AsOBr (P4/nmm)

AsOBr was derived from SbOBr (P4/nmm) by replacing Sb by As.

How was it computed?
VASP relaxed the cell in r2SCAN+D3(BJ), with PBE PAW potentials (O, As, Br), a 520 eV cutoff, Gaussian smearing of 0.02 eV. A copy was also relaxed with the hybrid HSE06+D3(BJ) (VASP) and rev-vdW-DF2 (VASP).

Computing times, on virtual CPUs of a shared Intel Xeon server
Method | k-points | One run
r2SCAN+D3(BJ) (VASP) | 7×7×4 | not given
r2SCAN+D3(BJ) (GPAW) | 7×7×4 | 2.3 min on 2 CPUs
rev-vdW-DF2 (VASP) | 7×7×4 | not given
r2SCAN (VASP) | 7×7×4 | not given
OFR2 (VASP) | 7×7×4 | not given
DD-RSH-CAM (VASP) | 4×4×2 | not given
HSE06+D3(BJ) (VASP) | 4×4×2 | not given
RPA@r2SCAN (VASP) | n/a | not given
One run is the wall time to compute the 6-atom cell from scratch, at fixed geometry with those k-points, plus any analysis of its bands, orbitals and charges, which differs between methods. One run of DD-RSH-CAM (VASP) leaves out the run for its permittivity. Semilocal runs correct the energies, forces and stresses of HSE06+D3(BJ) (VASP) for a coarse k-mesh, and a single run's time leaves them out. The RPA's time for a cell covers about twenty starts of its program, on the primitive cell and several k-meshes, which count as one run.

A machine-learned potential finds that this structure, once disturbed, distorts and gains at least 137 meV per atom. The formation energy's elemental references include the Br2 molecule. HSE06+D3(BJ) (VASP): In tests on layered crystals, this functional made a layer's own lattice about 1% too small, and put the layers about 3% too close. The HSE06+D3(BJ) k-mesh is coarse, which can put its gap about 0.05 eV off.

What does the calculation predict?
Property | r2SCAN+D3(BJ) | HSE06+D3(BJ) | rev-vdW-DF2
Band gap (eV) | 1.69 | 2.20 | 1.40
Formation energy (eV/atom) | −0.788 | −0.728 | −0.895
Volume per atom (Å³) | 17.50 | 16.79 | 17.76
Harmonic-mean electron mass (m_e) | 0.262 | 0.246 | 0.246
Harmonic-mean hole mass (m_e) | 0.66 | 0.58 | 0.65
Highest TO phonon at Γ (cm⁻¹) | n/a | 540 | 484

In r2SCAN+D3(BJ) the gap is indirect; the valence edge is mainly Br p; the conduction edge is mainly As p.

What is known of its stability?
At 0 K, rev-vdW-DF2 finds it unstable, with imaginary vibration at the zone centre (down to 135i cm⁻¹). The RPA's numerical error is about 5 meV per atom in a crystal with a clear gap and 15 in one without, or at times three times that, so it doesn't resolve smaller differences. In RPA@r2SCAN (VASP), at the r2SCAN+D3(BJ) geometry, this crystal's formation energy from the elements is −0.745 eV/atom.

Where are the atoms?
The crystal is tetragonal, P4/nmm (No. 129, origin choice 1), with a = 3.567 Å, c = 8.249 Å. Its sites are O 2a (0, 0, 0); Br 2c (0, 1/2, 0.324); As 2c (1/2, 0, 0.135).